Tetragonal Ca6SnSiO2 from first principles

This crystal was modelled from Ca3SnO (Pm-3m) by replacing 50% of the Sn by Si in an ordered pattern.

VASP relaxed the cell in r2SCAN, with PBE PAW potentials (O, Si, Ca_sv, Sn_d), a 520 eV cutoff, Gaussian smearing of 0.02 eV. That geometry also served for the hybrid HSE06 (VASP). A copy was also relaxed with PBEsol (VASP) and the machine-learned potential SevenNet-l3i5.

Computing times, on virtual CPUs of a shared Intel Xeon server
Method | k-points | One run
r2SCAN (VASP) | 4×4×6 | not given
r2SCAN (GPAW) | 4×4×6 | 4.7 min on 8 CPUs
PBEsol (VASP) | 4×4×6 | not given
TPSS (VASP) | 4×4×6 | not given
r2SCANh (VASP) | 2×2×3 | not given
HSE06 (VASP) | 2×2×3 | not given
SevenNet-l3i5 | n/a | under 1 s on 1 CPU
One run is the wall time to compute the 10-atom cell from scratch, at fixed geometry with those k-points, plus any analysis of its bands, orbitals and charges, which differs between methods.

Band gap (eV): r2SCAN gives 0.15, HSE06 gives 0.44, PBEsol gives 0.00
Formation energy (eV/atom): r2SCAN gives −1.726, PBEsol gives −1.627, SevenNet-l3i5 gives −1.550
Volume per atom (Å³): r2SCAN gives 21.66, PBEsol gives 21.05, SevenNet-l3i5 gives 21.89
Bulk modulus (GPa): PBEsol gives 63, SevenNet-l3i5 gives 61
Shear modulus (GPa): PBEsol gives 51, SevenNet-l3i5 gives 35
Debye temperature from elasticity (K): PBEsol gives 467, SevenNet-l3i5 gives 391
Highest TO phonon at Γ (cm⁻¹): PBEsol gives 366, SevenNet-l3i5 gives 306

The r2SCAN gap is so narrow that the bands may be crossed or inverted.

At 0 K, PBEsol finds no imaginary vibration at the zone centre.

The crystal is tetragonal (P4/mmm). Its primitive cell in fractional coordinates:
a, b, c = 6.744, 6.744, 4.763 Å; α, β, γ = 90°, 90°, 90°
O 0 0.5 0.5
O 0.5 0 0.5
Ca 0.7539 0.2461 0.5
Ca 0.2461 0.7539 0.5
Ca 0.2461 0.2461 0.5
Ca 0.7539 0.7539 0.5
Ca 0 0.5 0
Ca 0.5 0 0
Si 0 0 0
Sn 0.5 0.5 0